Relaxed structures: Sr2Mg4SnGe3

One point defect at a time was put into Sr2Mg4SnGe3: Mg vacancy (site 2 of 3); Mg vacancy (site 3 of 3); Ge vacancy (5-fold site). The perfect cell has 30 atoms. Its lattice was held, and the atoms relaxed.

Sr2Mg4SnGe3 (P-4m2), relaxed in r2SCAN:
{"group": "P-4m2", "cell": {"a": 4.606, "c": 11.501}, "sites": [["Ge", "1d", 0, 0, 0.5], ["Ge", "2g", 0, 0.5, 0.8672], ["Mg", "1a", 0, 0, 0], ["Mg", "1b", 0.5, 0.5, 0], ["Mg", "2g", 0, 0.5, 0.6421], ["Sn", "1c", 0.5, 0.5, 0.5], ["Sr", "2g", 0, 0.5, 0.2478]]}

Sr2Mg4SnGe3 (P-4m2), relaxed in PBEsol:
{"group": "P-4m2", "cell": {"a": 4.57, "c": 11.491}, "sites": [["Ge", "1d", 0, 0, 0.5], ["Ge", "2g", 0, 0.5, 0.8667], ["Mg", "1a", 0, 0, 0], ["Mg", "1b", 0.5, 0.5, 0], ["Mg", "2g", 0, 0.5, 0.6426], ["Sn", "1c", 0.5, 0.5, 0.5], ["Sr", "2g", 0, 0.5, 0.2477]]}

Sr2Mg4SnGe3 (P-4m2), relaxed in r2SCAN+SOC:
{"group": "P-4m2", "cell": {"a": 4.606, "c": 11.496}, "sites": [["Ge", "1d", 0, 0, 0.5], ["Ge", "2g", 0, 0.5, 0.8672], ["Mg", "1a", 0, 0, 0], ["Mg", "1b", 0.5, 0.5, 0], ["Mg", "2g", 0, 0.5, 0.642], ["Sn", "1c", 0.5, 0.5, 0.5], ["Sr", "2g", 0, 0.5, 0.2479]]}

A neutral Mg vacancy (site 2 of 3) in Sr2Mg4SnGe3 (P-4m2), 30-atom cell, relaxed in r2SCAN:
{"group": "C222", "cell": {"a": 6.514, "b": 19.541, "c": 11.501}, "sites": [["Ge", "2c", 0, 0.5, 0.5], ["Ge", "4h", 0, 0.1665, 0.5], ["Ge", "4k", 0.25, 0.25, 0.1301], ["Ge", "8l", 0.245, 0.4156, 0.8688], ["Mg", "2b", 0, 0.5, 0], ["Mg", "4g", 0, 0.164, 0], ["Mg", "4g", 0, 0.3331, 0], ["Mg", "4k", 0.25, 0.25, 0.3544], ["Mg", "8l", 0.2448, 0.4161, 0.6446], ["Sn", "2d", 0, 0, 0.5], ["Sn", "4h", 0, 0.3319, 0.5], ["Sr", "4k", 0.25, 0.25, 0.7565], ["Sr", "8l", 0.2409, 0.0803, 0.2343]]}

A neutral Mg vacancy (site 2 of 3) in Sr2Mg4SnGe3 (P-4m2), 30-atom cell, relaxed in PBEsol:
{"group": "C222", "cell": {"a": 6.463, "b": 19.39, "c": 11.491}, "sites": [["Ge", "2c", 0, 0.5, 0.5], ["Ge", "4h", 0, 0.1662, 0.5], ["Ge", "4k", 0.25, 0.25, 0.1305], ["Ge", "8l", 0.2499, 0.0828, 0.8701], ["Mg", "2b", 0, 0.5, 0], ["Mg", "4g", 0, 0.1644, 0], ["Mg", "4g", 0, 0.3337, 0], ["Mg", "4k", 0.25, 0.25, 0.3542], ["Mg", "8l", 0.2452, 0.4163, 0.6463], ["Sn", "2d", 0, 0, 0.5], ["Sn", "4h", 0, 0.3324, 0.5], ["Sr", "4k", 0.25, 0.25, 0.7565], ["Sr", "8l", 0.2419, 0.0808, 0.2352]]}

A neutral Mg vacancy (site 2 of 3) in Sr2Mg4SnGe3 (P-4m2), 30-atom cell, relaxed in r2SCAN+SOC:
{"group": "C222", "cell": {"a": 6.514, "b": 19.543, "c": 11.496}, "sites": [["Ge", "2c", 0, 0.5, 0.5], ["Ge", "4h", 0, 0.1665, 0.5], ["Ge", "4k", 0.25, 0.25, 0.1301], ["Ge", "8l", 0.245, 0.4156, 0.8687], ["Mg", "2b", 0, 0.5, 0], ["Mg", "4g", 0, 0.164, 0], ["Mg", "4g", 0, 0.3331, 0], ["Mg", "4k", 0.25, 0.25, 0.3545], ["Mg", "8l", 0.2448, 0.4161, 0.6444], ["Sn", "2d", 0, 0, 0.5], ["Sn", "4h", 0, 0.3318, 0.5], ["Sr", "4k", 0.25, 0.25, 0.7564], ["Sr", "8l", 0.2409, 0.0803, 0.2345]]}

A neutral Mg vacancy (site 3 of 3) in Sr2Mg4SnGe3 (P-4m2), 30-atom cell, relaxed in r2SCAN:
29
Lattice="4.6058 -4.6058 0 -4.6058 -9.2117 0 0 0 -11.5006" pbc="T T T"
Ge -2.288 -4.592 -9.971
Ge 2.288 -4.619 -9.971
Ge -2.303 -9.212 -9.901
Sr 0 -11.515 -8.76
Sr 0.059 -6.938 -8.674
Sr -0.059 -2.274 -8.674
Mg -2.263 -4.72 -7.346
Mg 2.263 -4.492 -7.346
Mg -2.303 -9.212 -7.239
Ge 0.043 -9.197 -5.778
Ge 0 -4.606 -5.828
Ge 4.563 -4.62 -5.778
Sn 2.303 -6.909 -5.746
Sn -1.65 -11.548 -5.447
Sn -2.955 -6.875 -5.447
Mg -0.201 -6.851 -4.266
Mg 0.201 -2.36 -4.266
Sr 2.164 -9.186 -2.875
Sr 2.441 -4.631 -2.875
Sr -2.303 -9.212 -2.832
Ge 0 -11.515 -1.558
Ge -0.02 -6.916 -1.594
Ge 0.02 -2.296 -1.594
Mg 0 -4.606 -0.054
Mg -2.293 -11.52 -0.01
Mg -4.59 -9.188 -0.003
Mg -0.016 -9.235 -0.003
Mg -2.313 -6.903 -0.01
Mg 2.303 -6.909 -0.05

A neutral Mg vacancy (site 3 of 3) in Sr2Mg4SnGe3 (P-4m2), 30-atom cell, relaxed in PBEsol:
29
Lattice="4.5701 -4.5701 0 -4.5705 -9.1405 0 0 0 -11.4908" pbc="T T T"
Ge -2.276 -4.563 -9.953
Ge 2.275 -4.578 -9.953
Ge -2.285 -9.14 -9.892
Sr 0 -11.426 -8.742
Sr 0.066 -6.89 -8.673
Sr -0.066 -2.251 -8.673
Mg -2.248 -4.711 -7.337
Mg 2.248 -4.43 -7.337
Mg -2.285 -9.14 -7.239
Ge 0.041 -9.103 -5.767
Ge 0 -4.57 -5.822
Ge 4.528 -4.607 -5.767
Sn 2.285 -6.855 -5.744
Sn -1.637 -11.443 -5.404
Sn -2.934 -6.838 -5.404
Mg -0.2 -6.791 -4.246
Mg 0.2 -2.35 -4.246
Sr 2.158 -9.1 -2.873
Sr 2.412 -4.61 -2.873
Sr -2.285 -9.14 -2.825
Ge 0 -11.426 -1.648
Ge -0.016 -6.861 -1.595
Ge 0.016 -2.279 -1.595
Mg -2.267 -11.43 -0.024
Mg -0.017 -9.175 -0.018
Mg -4.554 -9.106 -0.018
Mg -2.304 -6.851 -0.024
Mg 2.285 -6.855 -0.044
Mg 0 -4.57 -0.047

A neutral Mg vacancy (site 3 of 3) in Sr2Mg4SnGe3 (P-4m2), 30-atom cell, relaxed in r2SCAN+SOC:
29
Lattice="4.6064 -4.6064 0 -4.6064 -9.2128 0 0 0 -11.4963" pbc="T T T"
Ge -2.288 -4.593 -9.967
Ge 2.288 -4.62 -9.967
Ge -2.303 -9.213 -9.896
Sr 0 -11.516 -8.756
Sr 0.059 -6.939 -8.669
Sr -0.059 -2.274 -8.669
Mg -2.263 -4.721 -7.342
Mg 2.263 -4.492 -7.342
Mg -2.303 -9.213 -7.234
Ge 0.044 -9.201 -5.775
Ge 0 -4.606 -5.825
Ge 4.563 -4.619 -5.775
Sn 2.303 -6.91 -5.743
Sn -1.653 -11.549 -5.448
Sn -2.954 -6.877 -5.448
Mg -0.202 -6.854 -4.266
Mg 0.202 -2.359 -4.266
Sr 2.165 -9.188 -2.875
Sr 2.442 -4.631 -2.875
Sr -2.303 -9.213 -2.832
Ge 0 -11.516 -1.556
Ge -0.02 -6.917 -1.594
Ge 0.02 -2.296 -1.594
Mg 0 -4.606 -0.054
Mg -2.293 -11.521 -0.01
Mg -4.59 -9.189 -0.003
Mg -0.016 -9.236 -0.003
Mg -2.313 -6.904 -0.01
Mg 2.303 -6.91 -0.05

A neutral Ge vacancy (5-fold site) in Sr2Mg4SnGe3 (P-4m2), 30-atom cell, relaxed in r2SCAN:
29
Lattice="4.6058 -4.6058 0 -4.6058 -9.2117 0 0 0 -11.5006" pbc="T T T"
Mg 0.007 -9.146 -11.476
Mg -2.242 -6.903 -11.478
Mg 2.242 -2.309 -11.478
Mg -0.007 -0.065 -11.476
Ge -2.303 -9.212 -9.988
Ge 2.288 -9.227 -9.979
Ge 2.318 -4.59 -9.979
Sr 0 -11.515 -8.613
Sr 0.008 -6.886 -8.516
Sr -0.008 -2.326 -8.516
Mg -2.303 -9.212 -7.284
Mg 2.269 -9.249 -7.323
Mg 2.336 -4.568 -7.323
Sn 2.303 -6.909 -5.795
Ge 0 -4.606 -5.787
Ge 0.005 -13.658 -5.689
Sn -2.089 -11.518 -5.683
Ge -0.005 -9.371 -5.689
Sn -2.517 -6.905 -5.683
Mg -0.076 -6.99 -4.306
Mg 0.076 -2.221 -4.306
Mg 0 -11.515 -3.691
Sr -2.303 -9.212 -3.048
Sr 2.173 -4.721 -3.044
Sr -2.173 -4.491 -3.044
Ge -0.034 -6.941 -1.628
Ge 0.034 -2.271 -1.628
Mg 2.303 -6.909 -0.013
Mg 0 -4.606 -0.013

A neutral Ge vacancy (5-fold site) in Sr2Mg4SnGe3 (P-4m2), 30-atom cell, relaxed in PBEsol:
29
Lattice="4.5701 -4.5701 0 -4.5705 -9.1405 0 0 0 -11.4908" pbc="T T T"
Ge 2.263 -9.162 -9.978
Ge -2.285 -9.14 -9.967
Ge 2.307 -4.549 -9.978
Sr 0 -11.426 -8.639
Sr 0.012 -6.843 -8.564
Sr -0.012 -2.298 -8.564
Mg 2.249 -9.199 -7.342
Mg -2.285 -9.14 -7.269
Mg 2.32 -4.511 -7.342
Sn 2.285 -6.855 -5.807
Ge 0 -4.57 -5.799
Ge -0.005 -13.552 -5.653
Ge 0.004 -9.299 -5.653
Sn -2.009 -11.438 -5.627
Sn -2.562 -6.843 -5.627
Mg -0.092 -6.926 -4.298
Mg 0.091 -2.214 -4.298
Mg 0 -11.426 -3.457
Sr -2.285 -9.14 -3.045
Sr 2.158 -4.701 -3.026
Sr -2.158 -4.439 -3.026
Ge -0.031 -6.885 -1.64
Ge 0.031 -2.256 -1.64
Mg -0.005 -9.114 -0.021
Mg -2.258 -6.86 -0.02
Mg 2.285 -6.855 -0.019
Mg 0 -4.57 -0.019
Mg 2.258 -2.281 -0.02
Mg 0.005 -0.027 -0.021

A neutral Ge vacancy (5-fold site) in Sr2Mg4SnGe3 (P-4m2), 30-atom cell, relaxed in r2SCAN+SOC:
29
Lattice="4.6064 -4.6064 0 -4.6064 -9.2128 0 0 0 -11.4963" pbc="T T T"
Mg 0.007 -9.147 -11.472
Mg -2.241 -6.903 -11.474
Mg 2.241 -2.309 -11.474
Mg -0.007 -0.066 -11.472
Ge -2.303 -9.213 -9.985
Ge 2.288 -9.228 -9.975
Ge 2.318 -4.591 -9.975
Sr 0 -11.516 -8.608
Sr 0.008 -6.886 -8.511
Sr -0.008 -2.327 -8.511
Mg -2.303 -9.213 -7.281
Mg 2.269 -9.25 -7.318
Mg 2.337 -4.569 -7.318
Sn 2.303 -6.91 -5.792
Ge 0 -4.606 -5.785
Ge 0.007 -13.66 -5.687
Sn -2.089 -11.519 -5.682
Ge -0.007 -9.372 -5.687
Sn -2.517 -6.907 -5.682
Mg -0.077 -6.99 -4.306
Mg 0.077 -2.222 -4.306
Mg 0 -11.516 -3.692
Sr -2.303 -9.213 -3.048
Sr 2.173 -4.722 -3.045
Sr -2.173 -4.491 -3.045
Ge -0.034 -6.942 -1.628
Ge 0.034 -2.271 -1.628
Mg 2.303 -6.91 -0.013
Mg 0 -4.606 -0.013
